Relaxed structures: Ga2Al2Sb3P

Biaxial strain was applied to Ga2Al2Sb3P in the (0001) plane. Positive strain is tensile. Indices refer to the conventional cell of the ordered crystal (P3m1). The atoms and the rest of the lattice relaxed, so that the only stress is the imposed one.

Ga2Al2Sb3P (P3m1), -3% biaxial strain in the (0001) plane, relaxed in PBEsol (VASP):
{"group": "P3m1", "cell": {"a": 4.08, "c": 14.078}, "sites": [["Al", "1c", "2/3", "1/3", 0.2354], ["Al", "1c", "2/3", "1/3", 0.7576], ["Ga", "1b", "1/3", "2/3", 0.0193], ["Ga", "1b", "1/3", "2/3", 0.4971], ["P", "1b", "1/3", "2/3", 0.1875], ["Sb", "1b", "1/3", "2/3", 0.6834], ["Sb", "1c", "2/3", "1/3", 0.4252], ["Sb", "1c", "2/3", "1/3", 0.9464]]}

Ga2Al2Sb3P (P3m1), -1.5% biaxial strain in the (0001) plane, relaxed in PBEsol (VASP):
{"group": "P3m1", "cell": {"a": 4.143, "c": 13.976}, "sites": [["Al", "1c", "2/3", "1/3", 0.2348], ["Al", "1c", "2/3", "1/3", 0.7565], ["Ga", "1b", "1/3", "2/3", 0.0183], ["Ga", "1b", "1/3", "2/3", 0.4963], ["P", "1b", "1/3", "2/3", 0.1882], ["Sb", "1b", "1/3", "2/3", 0.6845], ["Sb", "1c", "2/3", "1/3", 0.4263], ["Sb", "1c", "2/3", "1/3", 0.9471]]}

Ga2Al2Sb3P (P3m1), +1.5% biaxial strain in the (0001) plane, relaxed in PBEsol (VASP):
{"group": "P3m1", "cell": {"a": 4.269, "c": 13.777}, "sites": [["Al", "1c", "2/3", "1/3", 0.2327], ["Al", "1c", "2/3", "1/3", 0.7549], ["Ga", "1b", "1/3", "2/3", 0.017], ["Ga", "1b", "1/3", "2/3", 0.4945], ["P", "1b", "1/3", "2/3", 0.1897], ["Sb", "1b", "1/3", "2/3", 0.6867], ["Sb", "1c", "2/3", "1/3", 0.4277], ["Sb", "1c", "2/3", "1/3", 0.9488]]}

Ga2Al2Sb3P (P3m1), +3% biaxial strain in the (0001) plane, relaxed in PBEsol (VASP):
{"group": "P3m1", "cell": {"a": 4.332, "c": 13.69}, "sites": [["Al", "1c", "2/3", "1/3", 0.2323], ["Al", "1c", "2/3", "1/3", 0.7539], ["Ga", "1b", "1/3", "2/3", 0.0162], ["Ga", "1b", "1/3", "2/3", 0.4937], ["P", "1b", "1/3", "2/3", 0.1902], ["Sb", "1b", "1/3", "2/3", 0.6877], ["Sb", "1c", "2/3", "1/3", 0.4286], ["Sb", "1c", "2/3", "1/3", 0.9494]]}

Ga2Al2Sb3P (P3m1), +3% biaxial strain in the (0001) plane, other dimensions held, relaxed in PBEsol (VASP):
{"group": "P3m1", "cell": {"a": 4.332, "c": 13.875}, "sites": [["Al", "1c", "2/3", "1/3", 0.2329], ["Al", "1c", "2/3", "1/3", 0.7545], ["Ga", "1b", "1/3", "2/3", 0.0165], ["Ga", "1b", "1/3", "2/3", 0.4943], ["P", "1b", "1/3", "2/3", 0.1893], ["Sb", "1b", "1/3", "2/3", 0.6872], ["Sb", "1c", "2/3", "1/3", 0.4283], ["Sb", "1c", "2/3", "1/3", 0.949]]}
